Pb6Se3TeS2 (P2)

Pb6Se3TeS2 was derived from Zn2SeTe (P2; itself made from HgTe by substitution) by replacing 66.7% of the Te by S in an ordered pattern, then replacing Zn by Pb.

Method
The geometry is from r2SCAN (our DFT code, 500 eV cutoff) under symmetry constraints. Single-point runs followed with GLLB-SC (GPAW). Values from PBEsol (our DFT code) and the machine-learned potential PET-OMat-S follow a separate relaxation.

Computing times, on virtual CPUs of a shared Intel Xeon (Granite Rapids) server
Method | k-points | One run
r2SCAN (our DFT code) | 3×6×3 | not given
r2SCAN (GPAW) | 3×6×3 | 12 min on 8 CPUs
PBEsol (our DFT code) | 3×6×3 | not given
GLLB-SC (GPAW) | 3×6×3 | 1.7 min on 4 CPUs
HSE06@PBE (GPAW) | 2×3×2 | 2.9 min on 4 CPUs
PET-OMat-S | n/a | under 1 s on 1 CPU
One run is the wall time to compute the 12-atom cell from scratch, at fixed geometry with those k-points, plus any analysis of its bands, orbitals and charges, which differs between methods.

An atom moved by 0.9 Å as the cell relaxed, so its bonds may not be those that it was built with. Spin-orbit coupling is left out of the properties listed below, though the crystal holds Pb and Te. The formation energy's elemental references include the S8 molecule.

Properties
Band gap (eV): r2SCAN gives 0.71, PBEsol gives 0.06, GLLB-SC gives 1.08
Formation energy (eV/atom): r2SCAN gives −0.634, PBEsol gives −0.497, PET-OMat-S gives −0.516
Volume per atom (Å³): r2SCAN gives 29.69, PBEsol gives 28.37, PET-OMat-S gives 30.23

In r2SCAN the gap is direct; the valence edge is mainly Se p and Pb s; the conduction edge is mainly Pb p. mBJ in the program VASP has no result, as it failed a test of convergence.

Stability
At 0 K, PET-OMat-S finds it unstable, with imaginary vibration at the zone centre (down to 40i cm⁻¹).

Structure
The crystal is monoclinic, P2 (No. 3), with a = 7.557 Å, b = 4.415 Å, c = 10.681 Å, β = 90.2°. Its sites are Pb 2e (0.331, 0.666, 0.3204), 1a (0, 0.668, 0), 2e (0.163, 0.201, 0.6760), 1c (1/2, 0.203, 0); Se 1b (0, 0.648, 1/2), 2e (0.167, 0.156, 0.1599); S 2e (0.667, 0.640, 0.1628); Te 1d (1/2, 0.155, 1/2).